Relaxed structures from a DFT study of Si on O's site in ZnO (P63mc)

They can include metastable forms and reference structures, such as a clean host or a free molecule. Learned potentials proposed many of the starting structures, and made any amorphous part.

A periodic cell (O35SiZn36, charge +1, net moment 1 μB), relaxed in HSE06:
72
Lattice="9.7064 0 0 4.8532 8.406 0 0 0 10.4233" pbc="T T T"
Zn 6.535 1.858 0.038
Zn 8.05 4.678 0.004
Zn 6.456 7.446 0.017
Zn 9.698 7.459 0.003
Zn 12.96 7.528 0.035
Zn 9.888 1.999 0.082
Zn 4.839 4.666 0.123
Si 2.104 3.14 1.251
O 6.444 1.824 2.005
O 8.188 4.595 1.979
O 9.694 7.466 1.975
O 12.901 7.462 2.001
O 6.471 7.567 1.991
O 4.956 4.709 2.095
O 3.105 2.161 2.165
O 11.594 4.477 2.21
Zn 4.791 0.944 2.569
Zn 8.156 0.954 2.612
Zn 9.492 3.285 2.645
Zn 6.554 3.69 2.611
Zn 8.069 6.51 2.564
Zn 11.308 6.492 2.58
Zn 4.859 6.611 2.608
Zn 1.165 0.95 2.665
Zn 3.611 3.931 3.191
O 8.047 6.511 4.525
O 1.563 0.907 4.614
O 4.779 0.937 4.555
O 7.975 0.868 4.602
O 6.433 3.702 4.583
O 9.664 3.687 4.593
O 4.81 6.516 4.583
O 11.288 6.484 4.57
O 3.24 3.73 5.05
Zn 9.659 7.449 5.117
Zn 6.421 1.844 5.217
Zn 9.59 1.793 5.179
Zn 8.053 4.664 5.164
Zn 11.185 4.677 5.237
Zn 6.45 7.432 5.182
Zn 12.903 7.439 5.218
Zn 3.171 1.734 5.266
Zn 5.032 4.77 5.372
O 9.661 1.835 7.126
O 7.986 4.685 7.128
O 6.433 7.392 7.147
O 9.653 7.449 7.101
O 6.502 1.873 7.202
O 12.967 7.499 7.202
Zn 3.226 3.729 7.289
O 4.866 4.678 7.313
O 3.224 1.806 7.371
O 11.266 4.691 7.37
Zn 1.486 0.826 7.705
Zn 4.959 0.859 7.737
Zn 9.534 3.674 7.658
Zn 11.311 6.678 7.719
Zn 8.059 6.521 7.815
Zn 8.099 0.94 7.907
Zn 6.466 3.709 7.904
Zn 4.829 6.548 7.909
O 9.562 3.767 9.611
Zn 11.199 4.747 9.615
O 1.579 0.831 9.668
O 4.947 0.907 9.748
Zn 3.255 1.729 9.684
O 11.345 6.629 9.732
O 8.081 6.54 9.798
O 8.225 1.015 9.892
O 6.405 3.728 9.869
O 4.819 6.492 9.873
O 3.056 3.643 10.336

A periodic cell (O35SiZn36, charge -2), relaxed in HSE06:
72
Lattice="9.7064 0 0 4.8532 8.406 0 0 0 10.4233" pbc="T T T"
Zn 6.532 1.849 0.018
Zn 3.18 1.853 0.017
Zn 8.144 4.648 0.012
Zn 11.283 4.648 0.008
Zn 9.706 7.479 0.015
Zn 6.465 7.566 0.023
Zn 12.952 7.556 0.02
Zn 4.866 4.689 0.055
Si 9.687 1.812 1.92
O 3.344 1.875 1.976
O 6.354 1.863 1.976
O 4.874 4.682 2.016
O 8.068 4.742 1.974
O 11.381 4.748 1.97
O 6.537 7.402 1.982
O 12.873 7.364 1.976
O 9.705 7.466 1.997
Zn 4.846 0.901 2.641
Zn 3.23 3.729 2.573
Zn 6.517 3.714 2.573
Zn 8.106 6.536 2.639
Zn 11.29 6.535 2.646
Zn 4.859 6.593 2.571
Zn 7.886 0.813 2.724
Zn 1.808 0.857 2.743
Zn 9.737 3.902 2.695
O 4.857 0.912 4.613
O 3.264 3.749 4.575
O 6.466 3.743 4.575
O 4.859 6.525 4.574
O 8.113 6.543 4.614
O 11.308 6.54 4.617
O 7.982 0.868 4.747
O 9.72 3.842 4.719
O 1.735 0.878 4.756
Zn 9.707 1.856 4.91
Zn 3.294 1.913 5.242
Zn 6.429 1.906 5.234
Zn 4.869 4.677 5.216
Zn 8.053 4.682 5.223
Zn 11.385 4.682 5.232
Zn 6.471 7.414 5.233
Zn 12.954 7.408 5.235
Zn 9.71 7.471 5.269
O 9.702 1.869 7.018
O 3.286 1.908 7.199
O 6.418 1.905 7.193
O 4.858 4.676 7.2
O 8.037 4.695 7.186
O 11.382 4.693 7.192
O 6.465 7.418 7.192
O 12.946 7.411 7.195
O 9.706 7.473 7.238
Zn 1.619 0.936 7.622
Zn 8.08 0.931 7.621
Zn 9.707 3.741 7.616
Zn 4.852 0.938 7.881
Zn 3.252 3.747 7.875
Zn 6.464 3.743 7.869
Zn 4.854 6.532 7.875
Zn 8.081 6.535 7.875
Zn 11.325 6.534 7.876
O 1.69 0.917 9.57
O 8.015 0.905 9.567
O 9.712 3.842 9.563
O 4.854 0.944 9.832
O 3.246 3.749 9.836
O 6.477 3.744 9.831
O 11.329 6.549 9.829
O 4.857 6.557 9.835
O 8.082 6.55 9.827
Zn 9.704 1.901 10.091

A periodic cell (O35SiZn36, net moment 2 μB), relaxed in HSE06:
72
Lattice="9.7064 0 0 4.8532 8.406 0 0 0 10.4233" pbc="T T T"
Zn 4.858 4.678 0.02
Zn 9.715 7.474 0.001
Si 9.71 1.851 1.848
O 3.284 1.875 1.966
O 6.428 1.878 1.966
O 4.841 4.68 1.992
O 8.076 4.703 1.976
O 11.307 4.697 1.988
O 6.506 7.424 1.972
O 9.707 7.482 1.987
O 12.906 7.46 1.987
Zn 4.861 0.93 2.604
Zn 3.214 3.748 2.589
Zn 6.472 3.75 2.589
Zn 8.114 6.527 2.612
Zn 11.307 6.534 2.61
Zn 4.846 6.556 2.586
Zn 1.895 0.776 2.743
Zn 7.835 0.822 2.793
Zn 9.678 3.938 2.817
O 4.856 0.936 4.573
O 3.241 3.759 4.568
O 6.463 3.757 4.571
O 4.851 6.54 4.564
O 8.102 6.558 4.582
O 11.317 6.558 4.581
O 1.674 0.913 4.67
O 8.023 0.91 4.721
O 9.706 3.836 4.762
Zn 9.704 1.889 5.106
Zn 3.281 1.917 5.222
Zn 6.42 1.921 5.247
Zn 4.853 4.684 5.219
Zn 6.465 7.427 5.224
Zn 12.949 7.424 5.245
Zn 9.712 7.485 5.241
Zn 8.03 4.715 5.262
Zn 11.381 4.716 5.258
O 9.715 1.86 7.126
O 3.283 1.903 7.172
O 6.432 1.902 7.196
O 4.853 4.676 7.195
O 8.05 4.691 7.213
O 11.365 4.694 7.212
O 6.472 7.419 7.174
O 12.944 7.426 7.196
O 9.71 7.476 7.211
Zn 1.66 0.912 7.642
Zn 8.061 0.922 7.667
Zn 9.708 3.758 7.684
Zn 4.852 0.934 7.854
Zn 3.248 3.745 7.857
Zn 6.456 3.749 7.862
Zn 4.855 6.531 7.855
Zn 8.094 6.545 7.86
Zn 11.322 6.544 7.871
O 1.74 0.868 9.59
O 8.035 0.897 9.624
O 9.716 3.762 9.65
O 4.871 0.935 9.819
O 3.238 3.738 9.828
O 6.476 3.741 9.831
O 4.859 6.549 9.826
O 8.105 6.524 9.824
O 11.333 6.53 9.836
Zn 9.761 1.802 9.994
Zn 3.224 1.855 10.397
Zn 6.515 1.858 10.399
Zn 8.134 4.64 10.415
Zn 11.292 4.644 10.421
Zn 6.487 7.498 10.409
Zn 12.949 7.513 10.418

A periodic cell (O35SiZn36, charge -1, net moment 1 μB), relaxed in HSE06:
72
Lattice="9.7064 0 0 4.8532 8.406 0 0 0 10.4233" pbc="T T T"
Zn 3.192 1.853 0.005
Zn 4.859 4.681 0.036
Zn 11.286 4.657 0.001
Zn 6.479 7.542 0
Zn 9.717 7.486 0.008
Si 9.717 1.866 1.884
O 3.266 1.844 1.99
O 6.439 1.857 1.983
O 4.837 4.654 2.003
O 11.332 4.723 1.981
O 8.033 4.771 1.96
O 6.529 7.368 1.963
O 12.912 7.429 1.978
O 9.73 7.491 1.991
Zn 4.85 0.939 2.614
Zn 3.2 3.717 2.583
Zn 6.494 3.738 2.576
Zn 4.864 6.549 2.574
Zn 11.318 6.538 2.619
Zn 8.134 6.563 2.633
Zn 9.647 3.947 2.724
Zn 1.765 0.757 2.757
Zn 7.882 0.795 2.796
O 4.879 0.936 4.586
O 3.259 3.751 4.57
O 6.474 3.753 4.568
O 4.869 6.531 4.568
O 8.127 6.564 4.604
O 11.336 6.565 4.591
O 1.726 0.89 4.737
O 8.026 0.899 4.74
O 9.722 3.853 4.719
Zn 9.735 1.889 5.008
Zn 3.304 1.911 5.234
Zn 6.441 1.921 5.247
Zn 4.866 4.677 5.216
Zn 8.051 4.707 5.231
Zn 11.391 4.709 5.228
Zn 6.48 7.417 5.242
Zn 12.973 7.42 5.25
Zn 9.733 7.491 5.252
O 9.717 1.881 7.064
O 3.295 1.909 7.19
O 6.439 1.909 7.199
O 4.861 4.678 7.196
O 8.045 4.706 7.186
O 11.388 4.708 7.187
O 6.474 7.426 7.193
O 12.959 7.432 7.201
O 9.723 7.488 7.222
Zn 1.643 0.936 7.637
Zn 9.716 3.77 7.629
Zn 8.09 0.939 7.651
Zn 4.862 0.946 7.876
Zn 3.252 3.75 7.866
Zn 6.47 3.755 7.864
Zn 4.865 6.531 7.867
Zn 11.335 6.547 7.872
Zn 8.102 6.55 7.861
O 1.699 0.909 9.585
O 8.036 0.914 9.604
O 9.715 3.847 9.576
O 4.864 0.956 9.837
O 3.237 3.743 9.835
O 6.479 3.749 9.83
O 4.862 6.55 9.832
O 8.101 6.559 9.815
O 11.341 6.554 9.832
Zn 9.726 1.905 10.05
Zn 6.531 1.863 10.421
Zn 8.14 4.665 10.419
Zn 12.963 7.541 10.42

A periodic cell (O35SiZn36, charge +1, net moment 1 μB), relaxed in HSE06:
72
Lattice="9.7064 0 0 4.8532 8.406 0 0 0 10.4233" pbc="T T T"
Zn 6.516 1.872 0.042
Zn 8.117 4.64 0.049
Zn 4.843 4.677 0.034
Zn 11.337 4.676 0.037
Zn 12.951 7.466 0.035
Zn 2.114 0.588 1.633
O 3.565 1.914 1.735
O 6.614 7.069 1.699
O 6.577 1.857 2.011
O 8.163 4.56 2.015
O 11.293 4.648 2.001
O 4.822 4.675 1.992
O 9.729 7.463 1.974
O 12.953 7.509 2.001
Zn 4.903 6.581 2.549
Zn 4.968 0.914 2.615
Zn 3.207 3.673 2.556
Zn 6.454 3.749 2.58
Zn 8.187 6.422 2.619
Zn 11.36 6.516 2.582
Zn 8.092 0.948 2.777
Zn 9.7 3.676 2.771
Si 10.419 1.437 3.117
O 3.16 3.754 4.548
O 4.81 6.603 4.544
O 4.736 0.976 4.575
O 6.4 3.785 4.559
O 8.007 6.635 4.574
O 11.285 6.574 4.554
O 1.311 1.123 4.701
O 7.942 0.98 4.791
O 9.601 3.865 4.799
Zn 4.781 4.718 5.131
Zn 3.153 1.927 5.197
Zn 6.315 1.956 5.244
Zn 11.291 4.733 5.219
Zn 7.943 4.777 5.24
Zn 6.388 7.527 5.189
Zn 9.681 7.502 5.169
Zn 12.885 7.484 5.216
Zn 9.387 2.072 5.527
O 4.833 4.679 7.114
O 9.71 7.479 7.136
O 3.204 1.879 7.176
O 6.43 1.922 7.211
O 8.021 4.679 7.209
O 11.302 4.707 7.194
O 6.448 7.492 7.172
O 12.902 7.481 7.188
O 9.672 1.891 7.455
Zn 4.798 6.526 7.742
Zn 8.105 6.551 7.739
Zn 1.644 0.916 7.802
Zn 4.847 0.922 7.754
Zn 7.967 0.903 7.835
Zn 3.217 3.786 7.753
Zn 9.674 3.863 7.835
Zn 6.412 3.772 7.865
Zn 11.301 6.556 7.852
O 4.972 0.891 9.714
O 3.235 3.801 9.718
O 4.792 6.503 9.708
O 8.207 6.458 9.697
O 8.12 0.921 9.827
O 6.47 3.744 9.84
O 9.738 3.722 9.826
O 11.348 6.531 9.817
O 1.738 0.853 9.896
Zn 9.774 1.834 9.974
Zn 3.457 1.972 10.203
Zn 6.5 7.202 10.169
Zn 9.734 7.464 10.421

A periodic cell (O35SiZn36, charge +4), relaxed in DD-RSH-CAM:
72
Lattice="9.7064 0 0 4.8532 8.406 0 0 0 10.4233" pbc="T T T"
Zn 11.464 4.711 0.009
Zn 12.979 7.335 0.009
O 3.288 1.878 1.894
O 4.861 4.665 1.923
O 6.49 7.419 1.892
O 9.739 7.453 1.892
O 6.493 1.881 1.97
O 8.088 4.645 1.964
O 11.339 4.643 1.986
O 12.974 7.474 1.987
Zn 8.155 0.967 2.094
Zn 9.711 3.664 2.088
Zn 1.824 0.813 2.369
Zn 4.888 0.892 2.512
Zn 8.143 6.527 2.513
Zn 3.271 3.731 2.563
Zn 6.452 3.748 2.558
Zn 4.876 6.508 2.562
Zn 11.331 6.534 2.59
Si 9.699 1.87 4.093
O 1.388 1.065 4.376
O 4.79 0.914 4.502
O 3.22 3.73 4.533
O 6.487 3.729 4.55
O 4.853 6.553 4.533
O 8.076 6.606 4.503
O 11.346 6.527 4.571
O 8.385 1.141 4.747
O 9.678 3.372 4.744
Zn 6.317 1.878 5.07
Zn 4.832 4.683 5.148
Zn 8.001 4.803 5.074
Zn 3.221 1.908 5.154
Zn 11.355 4.655 5.197
Zn 6.429 7.47 5.153
Zn 9.726 7.463 5.161
Zn 12.973 7.454 5.196
Zn 8.527 2.551 6.35
O 3.256 1.844 7.096
O 6.662 1.871 7.065
O 8.182 4.5 7.068
O 4.876 4.655 7.111
O 6.501 7.464 7.096
O 9.736 7.454 7.121
O 11.346 4.654 7.157
O 12.967 7.458 7.156
Zn 4.872 0.91 7.722
Zn 8.118 6.532 7.721
Zn 1.688 0.891 7.772
O 9.65 1.9 7.76
Zn 3.272 3.72 7.758
Zn 6.43 3.756 7.802
Zn 4.885 6.51 7.759
Zn 11.348 6.523 7.758
Zn 7.982 0.709 8.08
Zn 9.848 3.939 8.085
O 4.91 0.92 9.679
O 3.271 3.724 9.725
O 6.49 3.727 9.738
O 4.882 6.515 9.725
O 8.132 6.499 9.678
O 11.36 6.519 9.73
O 1.711 0.88 9.789
Zn 9.77 1.832 9.874
O 8.09 0.89 10.052
O 9.746 3.758 10.058
Zn 3.313 1.87 10.321
Zn 6.512 7.405 10.321
Zn 9.741 7.456 10.33
Zn 6.411 1.905 10.404
Zn 4.871 4.662 10.372
Zn 8.027 4.708 10.402

A periodic cell (O35SiZn36, charge +3, net moment 1 μB), relaxed in DD-RSH-CAM:
72
Lattice="9.7064 0 0 4.8532 8.406 0 0 0 10.4233" pbc="T T T"
Zn 6.495 1.862 0.014
Zn 9.791 1.923 0.016
Zn 12.945 7.503 0.015
Zn 4.839 4.666 0.138
Si 2.159 3.119 1.288
O 6.442 1.859 1.989
O 8.158 4.637 1.974
O 9.707 7.475 1.976
O 12.917 7.458 1.99
O 6.475 7.553 1.976
O 4.912 4.707 2.101
O 3.122 2.149 2.198
O 11.512 4.437 2.199
Zn 4.841 0.933 2.596
Zn 8.03 0.904 2.623
Zn 6.539 3.722 2.61
Zn 8.078 6.533 2.577
Zn 11.315 6.529 2.596
Zn 4.872 6.609 2.61
Zn 1.404 0.932 2.68
Zn 9.59 3.547 2.678
Zn 3.589 3.942 3.213
O 8.053 6.522 4.537
O 1.575 0.918 4.624
O 4.8 0.948 4.572
O 8.018 0.897 4.572
O 6.441 3.722 4.579
O 9.669 3.713 4.623
O 4.822 6.526 4.579
O 11.306 6.492 4.573
O 3.235 3.739 5.066
Zn 9.666 7.453 5.124
Zn 9.618 1.822 5.187
Zn 6.446 1.867 5.214
Zn 8.045 4.682 5.197
Zn 6.455 7.434 5.197
Zn 12.925 7.457 5.214
Zn 3.193 1.737 5.285
Zn 11.186 4.704 5.282
Zn 5.044 4.785 5.374
O 9.653 1.841 7.134
O 9.657 7.447 7.1
O 6.495 1.88 7.189
Zn 3.233 3.738 7.244
O 8.001 4.679 7.159
O 6.432 7.396 7.159
O 12.962 7.492 7.188
O 4.868 4.682 7.307
O 3.215 1.815 7.4
O 11.266 4.684 7.4
Zn 1.467 0.823 7.706
Zn 4.967 0.854 7.725
Zn 9.532 3.665 7.706
Zn 11.31 6.682 7.724
Zn 8.06 6.525 7.814
Zn 8.081 0.933 7.869
Zn 6.461 3.713 7.902
Zn 4.826 6.546 7.903
Zn 3.247 1.724 9.6
Zn 11.203 4.758 9.598
O 1.558 0.853 9.683
O 4.929 0.9 9.728
O 9.602 3.732 9.683
O 11.329 6.628 9.727
O 8.078 6.537 9.797
O 8.162 0.982 9.865
O 6.395 3.735 9.87
O 4.811 6.479 9.871
O 2.984 3.595 10.349
Zn 8.049 4.676 10.417
Zn 6.452 7.442 10.418
Zn 9.687 7.465 10.421

A periodic cell (O35SiZn36, charge +1, net moment 1 μB), relaxed in DD-RSH-CAM:
72
Lattice="9.7064 0 0 4.8532 8.406 0 0 0 10.4233" pbc="T T T"
Zn 6.512 1.868 0.041
Zn 8.116 4.642 0.047
Zn 4.846 4.675 0.033
Zn 11.336 4.677 0.031
Zn 12.95 7.465 0.028
Zn 2.12 0.594 1.617
O 3.559 1.919 1.72
O 6.604 7.087 1.688
O 6.572 1.854 2.014
O 8.162 4.569 2.017
O 4.83 4.673 1.994
O 11.3 4.654 1.997
O 9.72 7.467 1.974
O 12.952 7.502 1.997
Zn 4.903 6.576 2.547
Zn 4.954 0.923 2.606
Zn 3.215 3.678 2.552
Zn 6.462 3.744 2.58
Zn 8.168 6.433 2.608
Zn 11.353 6.521 2.577
Zn 8.072 0.926 2.788
Zn 9.709 3.714 2.788
Si 10.447 1.426 3.168
O 3.167 3.751 4.549
O 4.814 6.596 4.546
O 4.742 0.974 4.573
O 6.406 3.78 4.56
O 8.008 6.627 4.572
O 11.284 6.573 4.551
O 1.317 1.118 4.74
O 7.946 0.972 4.803
O 9.608 3.863 4.816
Zn 4.789 4.712 5.132
Zn 3.168 1.931 5.208
Zn 6.322 1.949 5.242
Zn 11.299 4.734 5.221
Zn 7.949 4.771 5.241
Zn 6.39 7.512 5.201
Zn 9.678 7.499 5.168
Zn 12.887 7.474 5.217
Zn 9.389 2.068 5.538
O 4.835 4.678 7.115
O 9.707 7.478 7.137
O 3.207 1.881 7.185
O 6.427 1.92 7.208
O 8.02 4.683 7.208
O 11.308 4.71 7.193
O 6.447 7.489 7.181
O 12.902 7.473 7.188
O 9.671 1.891 7.476
Zn 4.797 6.521 7.747
Zn 8.106 6.55 7.745
Zn 1.65 0.913 7.797
Zn 4.85 0.92 7.756
Zn 7.96 0.896 7.824
Zn 3.221 3.791 7.757
Zn 9.676 3.873 7.824
Zn 11.3 6.556 7.848
Zn 6.417 3.768 7.861
O 4.964 0.893 9.714
O 3.238 3.805 9.718
O 4.79 6.499 9.708
O 8.198 6.463 9.7
O 8.106 0.917 9.812
O 6.473 3.741 9.839
O 9.735 3.735 9.81
O 11.345 6.533 9.815
O 1.729 0.86 9.9
Zn 9.756 1.844 9.906
Zn 3.448 1.974 10.196
Zn 6.492 7.213 10.167
Zn 9.733 7.463 10.416

A periodic cell (O35SiZn36, net moment 2 μB), relaxed in DD-RSH-CAM:
72
Lattice="9.7064 0 0 4.8532 8.406 0 0 0 10.4233" pbc="T T T"
Zn 4.857 4.676 0.021
Zn 9.714 7.473 0.003
Si 9.709 1.854 1.824
O 3.282 1.87 1.971
O 6.432 1.873 1.971
O 4.843 4.679 1.995
O 8.08 4.703 1.98
O 11.312 4.701 1.99
O 6.505 7.433 1.978
O 9.705 7.481 1.993
O 12.907 7.459 1.99
Zn 4.861 0.934 2.599
Zn 3.217 3.745 2.589
Zn 6.474 3.746 2.589
Zn 8.106 6.528 2.605
Zn 11.312 6.535 2.604
Zn 4.848 6.555 2.587
Zn 1.909 0.77 2.766
Zn 7.822 0.809 2.807
Zn 9.684 3.975 2.828
O 4.856 0.936 4.571
O 3.242 3.757 4.571
O 6.463 3.756 4.574
O 4.851 6.539 4.568
O 8.101 6.554 4.578
O 11.317 6.555 4.579
O 1.679 0.909 4.688
O 8.02 0.907 4.731
O 9.706 3.833 4.766
Zn 9.704 1.885 5.116
Zn 3.284 1.915 5.227
Zn 6.418 1.919 5.25
Zn 4.852 4.683 5.218
Zn 6.466 7.423 5.229
Zn 12.947 7.422 5.245
Zn 9.71 7.484 5.237
Zn 8.03 4.713 5.263
Zn 11.38 4.713 5.258
O 9.715 1.86 7.142
O 3.286 1.903 7.175
O 6.429 1.903 7.196
O 4.853 4.676 7.196
O 8.046 4.694 7.211
O 11.368 4.697 7.209
O 6.473 7.417 7.176
O 12.944 7.423 7.194
O 9.71 7.476 7.21
Zn 1.669 0.908 7.642
Zn 8.053 0.917 7.661
Zn 9.708 3.77 7.675
Zn 4.853 0.934 7.855
Zn 3.249 3.746 7.854
Zn 6.456 3.75 7.86
Zn 4.855 6.531 7.852
Zn 8.095 6.545 7.861
Zn 11.322 6.544 7.869
O 1.737 0.87 9.588
O 8.029 0.894 9.615
O 9.716 3.776 9.637
O 4.869 0.934 9.821
O 3.239 3.737 9.828
O 6.476 3.74 9.83
O 4.859 6.547 9.826
O 8.103 6.527 9.826
O 11.332 6.532 9.835
Zn 9.753 1.812 9.935
Zn 3.223 1.854 10.397
Zn 6.513 1.856 10.399
Zn 8.132 4.642 10.412
Zn 11.294 4.645 10.418
Zn 6.485 7.499 10.408
Zn 12.949 7.512 10.416

A periodic cell (O35SiZn36, charge -1, net moment 1 μB), relaxed in DD-RSH-CAM:
72
Lattice="9.7064 0 0 4.8532 8.406 0 0 0 10.4233" pbc="T T T"
Zn 3.197 1.854 0.002
Zn 4.859 4.681 0.036
Zn 11.289 4.659 -0.001
Zn 6.478 7.537 -0.001
Zn 9.717 7.486 0.009
Si 9.722 1.869 1.87
O 3.272 1.846 1.991
O 6.437 1.855 1.986
O 4.84 4.656 2.003
O 11.335 4.726 1.984
O 8.037 4.769 1.966
O 6.529 7.373 1.968
O 12.91 7.431 1.982
O 9.727 7.488 1.996
Zn 4.852 0.939 2.61
Zn 3.204 3.72 2.584
Zn 6.495 3.737 2.578
Zn 11.321 6.539 2.615
Zn 4.864 6.551 2.575
Zn 8.127 6.559 2.627
Zn 9.653 3.972 2.739
Zn 1.787 0.753 2.766
Zn 7.869 0.789 2.803
O 4.877 0.936 4.585
O 3.257 3.751 4.573
O 6.473 3.753 4.573
O 4.867 6.531 4.572
O 8.123 6.562 4.601
O 11.335 6.564 4.59
O 1.724 0.889 4.743
O 8.022 0.897 4.745
O 9.72 3.854 4.73
Zn 9.731 1.888 5.024
Zn 3.302 1.909 5.233
Zn 6.439 1.918 5.247
Zn 4.865 4.677 5.213
Zn 8.05 4.708 5.236
Zn 11.389 4.71 5.23
Zn 6.48 7.417 5.244
Zn 9.73 7.49 5.248
Zn 12.97 7.42 5.251
O 9.717 1.881 7.085
O 3.297 1.91 7.188
O 6.437 1.909 7.197
O 4.861 4.678 7.196
O 8.044 4.708 7.188
O 11.389 4.71 7.186
O 6.475 7.424 7.193
O 12.958 7.429 7.2
O 9.723 7.488 7.22
Zn 1.652 0.931 7.635
Zn 8.081 0.935 7.649
Zn 9.716 3.779 7.629
Zn 4.863 0.946 7.873
Zn 3.253 3.75 7.861
Zn 6.469 3.755 7.861
Zn 4.865 6.531 7.864
Zn 11.335 6.548 7.87
Zn 8.102 6.551 7.861
O 1.705 0.906 9.581
O 8.032 0.911 9.601
O 9.716 3.849 9.574
O 4.865 0.953 9.835
O 3.237 3.743 9.832
O 6.478 3.748 9.828
O 4.862 6.549 9.829
O 8.102 6.558 9.816
O 11.34 6.554 9.831
Zn 9.727 1.901 10.005
Zn 6.528 1.864 10.42
Zn 8.137 4.664 10.419
Zn 12.962 7.537 10.42

A periodic cell (O35SiZn36, charge -2), relaxed in DD-RSH-CAM:
72
Lattice="9.7064 0 0 4.8532 8.406 0 0 0 10.4233" pbc="T T T"
Zn 3.183 1.854 0.015
Zn 6.529 1.851 0.015
Zn 8.141 4.648 0.011
Zn 11.285 4.648 0.008
Zn 9.707 7.479 0.017
Zn 6.466 7.559 0.02
Zn 12.952 7.551 0.018
Zn 4.864 4.688 0.053
Si 9.689 1.814 1.913
O 3.344 1.872 1.979
O 6.357 1.862 1.978
O 4.87 4.681 2.014
O 8.067 4.746 1.977
O 11.377 4.75 1.974
O 6.54 7.399 1.984
O 12.872 7.369 1.979
O 9.707 7.468 2.002
Zn 4.848 0.907 2.635
Zn 3.227 3.728 2.574
Zn 6.514 3.716 2.574
Zn 8.107 6.536 2.634
Zn 11.296 6.534 2.64
Zn 4.859 6.591 2.572
Zn 1.823 0.844 2.748
Zn 7.873 0.806 2.733
Zn 9.732 3.922 2.708
O 4.856 0.913 4.611
O 3.263 3.749 4.579
O 6.466 3.743 4.579
O 4.859 6.525 4.579
O 8.111 6.544 4.612
O 11.31 6.542 4.614
O 9.719 3.846 4.73
O 1.735 0.878 4.761
O 7.981 0.869 4.754
Zn 9.707 1.859 4.928
Zn 3.293 1.91 5.242
Zn 6.428 1.904 5.236
Zn 4.867 4.676 5.213
Zn 8.052 4.686 5.226
Zn 11.383 4.685 5.234
Zn 6.472 7.415 5.234
Zn 12.953 7.41 5.237
Zn 9.71 7.471 5.264
O 9.703 1.87 7.039
O 3.288 1.909 7.196
O 6.417 1.906 7.192
O 4.858 4.675 7.2
O 8.036 4.697 7.187
O 11.383 4.695 7.192
O 6.466 7.415 7.191
O 12.946 7.41 7.194
O 9.706 7.474 7.235
Zn 1.628 0.932 7.62
Zn 8.073 0.927 7.619
Zn 9.708 3.75 7.618
Zn 4.852 0.938 7.879
Zn 3.252 3.747 7.87
Zn 6.464 3.744 7.865
Zn 4.855 6.532 7.87
Zn 8.083 6.536 7.873
Zn 11.326 6.535 7.875
O 1.696 0.912 9.566
O 8.01 0.902 9.563
O 9.712 3.841 9.563
O 4.854 0.942 9.831
O 3.246 3.748 9.832
O 6.476 3.744 9.829
O 8.086 6.55 9.826
O 11.327 6.548 9.828
O 4.857 6.555 9.831
Zn 9.705 1.894 10.056

A periodic cell (O35SiZn36, charge +1, net moment 1 μB), relaxed in DD-RSH-CAM:
72
Lattice="9.7064 0 0 4.8532 8.406 0 0 0 10.4233" pbc="T T T"
Zn 6.52 1.855 0.033
Zn 9.869 1.984 0.013
Zn 6.454 7.45 0.01
Zn 9.693 7.458 0.003
Zn 12.95 7.519 0.031
Zn 4.837 4.666 0.136
Si 2.116 3.138 1.248
O 6.44 1.831 2.002
O 8.176 4.604 1.977
O 9.698 7.465 1.976
O 12.901 7.455 1.999
O 6.472 7.557 1.987
O 4.948 4.709 2.105
O 3.095 2.162 2.176
O 11.57 4.455 2.217
Zn 4.804 0.936 2.578
Zn 8.132 0.942 2.63
Zn 6.548 3.695 2.609
Zn 8.073 6.515 2.566
Zn 11.31 6.494 2.586
Zn 4.859 6.61 2.607
Zn 1.224 0.941 2.688
Zn 9.514 3.349 2.673
Zn 3.591 3.922 3.181
O 8.052 6.514 4.528
O 1.574 0.906 4.643
O 4.787 0.939 4.561
O 7.978 0.869 4.616
O 6.44 3.706 4.58
O 9.666 3.699 4.629
O 4.817 6.522 4.581
O 11.294 6.487 4.574
O 3.25 3.736 5.057
Zn 9.664 7.449 5.121
Zn 9.597 1.797 5.173
Zn 6.426 1.851 5.221
Zn 8.048 4.672 5.173
Zn 11.195 4.686 5.246
Zn 6.455 7.427 5.186
Zn 12.911 7.439 5.222
Zn 3.185 1.739 5.272
Zn 5.036 4.773 5.361
O 9.657 1.833 7.122
O 7.986 4.685 7.134
O 6.433 7.388 7.149
O 9.656 7.449 7.104
O 6.494 1.875 7.205
O 12.964 7.49 7.205
Zn 3.237 3.736 7.254
O 4.875 4.683 7.301
O 3.226 1.813 7.381
O 11.273 4.688 7.38
Zn 9.538 3.675 7.646
Zn 1.486 0.827 7.684
Zn 4.956 0.858 7.744
Zn 11.309 6.672 7.729
Zn 8.058 6.521 7.816
Zn 8.095 0.937 7.886
Zn 6.465 3.712 7.907
Zn 4.83 6.544 7.91
O 1.577 0.826 9.645
O 9.559 3.766 9.599
Zn 11.203 4.736 9.6
O 4.934 0.902 9.746
Zn 3.246 1.74 9.652
O 11.334 6.621 9.732
O 8.077 6.538 9.799
O 8.199 1.001 9.878
O 6.4 3.728 9.874
O 4.816 6.488 9.876
O 3.051 3.638 10.343
Zn 8.052 4.674 10.421
